Relaxed structures: Ta2NbWC2

One point defect at a time was put into Ta2NbWC2: Ta vacancy (site 1 of 2); Nb-on-W antisite; W interstitial. The perfect cell has 24 atoms. Its lattice was held, and the atoms relaxed.

Ta2NbWC2 (P3m1), relaxed in r2SCAN+rVV10:
{"group": "P3m1", "cell": {"a": 3.095, "c": 9.706}, "sites": [["C", "1c", "2/3", "1/3", 0.5015], ["C", "1c", "2/3", "1/3", 0.9948], ["Nb", "1b", "1/3", "2/3", 0.6318], ["Ta", "1a", 0, 0, 0.3739], ["Ta", "1b", "1/3", "2/3", 0.1231], ["W", "1a", 0, 0, 0.875]]}

A neutral Ta vacancy (site 1 of 2) in Ta2NbWC2 (P3m1), 24-atom cell, relaxed in r2SCAN:
{"group": "P3m1", "cell": {"a": 6.204, "c": 9.725}, "sites": [["C", "1b", "1/3", "2/3", 0.0008], ["C", "1b", "1/3", "2/3", 0.5019], ["C", "3d", 0.3347, 0.1674, 0.0063], ["C", "3d", 0.344, 0.172, 0.4964], ["Nb", "1c", "2/3", "1/3", 0.3599], ["Nb", "3d", 0.1639, 0.3278, 0.3747], ["Ta", "1c", "2/3", "1/3", 0.8741], ["Ta", "3d", 0.1642, 0.3284, 0.8779], ["Ta", "3d", 0.5023, 0.0046, 0.6247], ["W", "1a", 0, 0, 0.1263], ["W", "3d", 0.0005, 0.5003, 0.124]]}

A neutral Ta vacancy (site 1 of 2) in Ta2NbWC2 (P3m1), 24-atom cell, relaxed in PBEsol:
{"group": "P3m1", "cell": {"a": 6.173, "c": 9.678}, "sites": [["C", "1b", "1/3", "2/3", 0.0015], ["C", "1b", "1/3", "2/3", 0.5013], ["C", "3d", 0.3342, 0.1671, 0.006], ["C", "3d", 0.3427, 0.1713, 0.4969], ["Nb", "1c", "2/3", "1/3", 0.3605], ["Nb", "3d", 0.1641, 0.3282, 0.3745], ["Ta", "1c", "2/3", "1/3", 0.8751], ["Ta", "3d", 0.1648, 0.3295, 0.8777], ["Ta", "3d", 0.5024, 0.0048, 0.6243], ["W", "1a", 0, 0, 0.1257], ["W", "3d", 0.0007, 0.5003, 0.1241]]}

A neutral Ta vacancy (site 1 of 2) in Ta2NbWC2 (P3m1), 24-atom cell, relaxed in r2SCAN+rVV10:
{"group": "P3m1", "cell": {"a": 6.19, "c": 9.706}, "sites": [["C", "1b", "1/3", "2/3", 0.0007], ["C", "1b", "1/3", "2/3", 0.5018], ["C", "3d", 0.3346, 0.1673, 0.0062], ["C", "3d", 0.3435, 0.1717, 0.4967], ["Nb", "1c", "2/3", "1/3", 0.3599], ["Nb", "3d", 0.1639, 0.3278, 0.3743], ["Ta", "1c", "2/3", "1/3", 0.8741], ["Ta", "3d", 0.1642, 0.3284, 0.8774], ["Ta", "3d", 0.5022, 0.0044, 0.6251], ["W", "1a", 0, 0, 0.1264], ["W", "3d", 0.0007, 0.5003, 0.1243]]}

A neutral Nb-on-W antisite in Ta2NbWC2 (P3m1), 24-atom cell, relaxed in r2SCAN:
{"group": "P3m1", "cell": {"a": 6.204, "c": 9.725}, "sites": [["C", "1b", "1/3", "2/3", 0.0045], ["C", "1b", "1/3", "2/3", 0.4996], ["C", "3d", 0.3337, 0.1668, 0.4993], ["C", "3d", 0.336, 0.168, 0.003], ["Nb", "1a", 0, 0, 0.1279], ["Nb", "1c", "2/3", "1/3", 0.3678], ["Nb", "3d", 0.1673, 0.3346, 0.3707], ["Ta", "1a", 0, 0, 0.6263], ["Ta", "1c", "2/3", "1/3", 0.8756], ["Ta", "3d", 0.1666, 0.3333, 0.8766], ["Ta", "3d", 0.5002, 0.0005, 0.6262], ["W", "3d", 0.0001, 0.5001, 0.1237]]}

A neutral Nb-on-W antisite in Ta2NbWC2 (P3m1), 24-atom cell, relaxed in PBEsol:
{"group": "P3m1", "cell": {"a": 6.173, "c": 9.678}, "sites": [["C", "1b", "1/3", "2/3", 0.0046], ["C", "1b", "1/3", "2/3", 0.4991], ["C", "3d", 0.3337, 0.1668, 0.4988], ["C", "3d", 0.3358, 0.1679, 0.0033], ["Nb", "1a", 0, 0, 0.1278], ["Nb", "1c", "2/3", "1/3", 0.3684], ["Nb", "3d", 0.1673, 0.3346, 0.371], ["Ta", "1a", 0, 0, 0.6258], ["Ta", "1c", "2/3", "1/3", 0.8758], ["Ta", "3d", 0.1666, 0.3332, 0.8769], ["Ta", "3d", 0.5002, 0.0005, 0.6258], ["W", "3d", 0.0001, 0.5, 0.1238]]}

A neutral Nb-on-W antisite in Ta2NbWC2 (P3m1), 24-atom cell, relaxed in r2SCAN+rVV10:
{"group": "P3m1", "cell": {"a": 6.19, "c": 9.706}, "sites": [["C", "1b", "1/3", "2/3", 0.0044], ["C", "1b", "1/3", "2/3", 0.4996], ["C", "3d", 0.3337, 0.1668, 0.4993], ["C", "3d", 0.336, 0.168, 0.003], ["Nb", "1a", 0, 0, 0.1281], ["Nb", "1c", "2/3", "1/3", 0.3677], ["Nb", "3d", 0.1673, 0.3346, 0.3705], ["Ta", "1a", 0, 0, 0.6265], ["Ta", "1c", "2/3", "1/3", 0.8753], ["Ta", "3d", 0.1666, 0.3333, 0.8763], ["Ta", "3d", 0.5002, 0.0005, 0.6264], ["W", "3d", 0.0002, 0.5001, 0.124]]}

A neutral W interstitial in Ta2NbWC2 (P3m1), 24-atom cell, relaxed in r2SCAN:
{"group": "P3m1", "cell": {"a": 6.204, "c": 9.725}, "sites": [["C", "1b", "1/3", "2/3", 0.0026], ["C", "1b", "1/3", "2/3", 0.4939], ["C", "3d", 0.3213, 0.1607, 0.9873], ["C", "3d", 0.3424, 0.1712, 0.5053], ["Nb", "1c", "2/3", "1/3", 0.3703], ["Nb", "3d", 0.1511, 0.3023, 0.3787], ["Ta", "1a", 0, 0, 0.6306], ["Ta", "1c", "2/3", "1/3", 0.8596], ["Ta", "3d", 0.0042, 0.5021, 0.6234], ["Ta", "3d", 0.1689, 0.3378, 0.8706], ["W", "1a", 0, 0, 0.1147], ["W", "1b", "1/3", "2/3", 0.2365], ["W", "3d", 0.5232, 0.0465, 0.1069]]}

A neutral W interstitial in Ta2NbWC2 (P3m1), 24-atom cell, relaxed in PBEsol:
{"group": "P3m1", "cell": {"a": 6.173, "c": 9.678}, "sites": [["C", "1b", "1/3", "2/3", 0.0039], ["C", "1b", "1/3", "2/3", 0.4922], ["C", "3d", 0.3226, 0.1613, 0.9869], ["C", "3d", 0.342, 0.171, 0.5055], ["Nb", "1c", "2/3", "1/3", 0.3706], ["Nb", "3d", 0.1506, 0.3013, 0.3793], ["Ta", "1a", 0, 0, 0.6308], ["Ta", "1c", "2/3", "1/3", 0.8594], ["Ta", "3d", 0.0048, 0.5024, 0.623], ["Ta", "3d", 0.1692, 0.3385, 0.8706], ["W", "1a", 0, 0, 0.1139], ["W", "1b", "1/3", "2/3", 0.2381], ["W", "3d", 0.5223, 0.0447, 0.1065]]}

A neutral W interstitial in Ta2NbWC2 (P3m1), 24-atom cell, relaxed in r2SCAN+rVV10:
{"group": "P3m1", "cell": {"a": 6.19, "c": 9.706}, "sites": [["C", "1b", "1/3", "2/3", 0.0027], ["C", "1b", "1/3", "2/3", 0.4938], ["C", "3d", 0.3213, 0.1606, 0.9873], ["C", "3d", 0.3425, 0.1712, 0.5053], ["Nb", "1c", "2/3", "1/3", 0.37], ["Nb", "3d", 0.151, 0.3021, 0.3784], ["Ta", "1a", 0, 0, 0.6308], ["Ta", "1c", "2/3", "1/3", 0.8596], ["Ta", "3d", 0.0043, 0.5021, 0.6236], ["Ta", "3d", 0.169, 0.3379, 0.8704], ["W", "1a", 0, 0, 0.115], ["W", "1b", "1/3", "2/3", 0.2367], ["W", "3d", 0.5232, 0.0463, 0.1071]]}
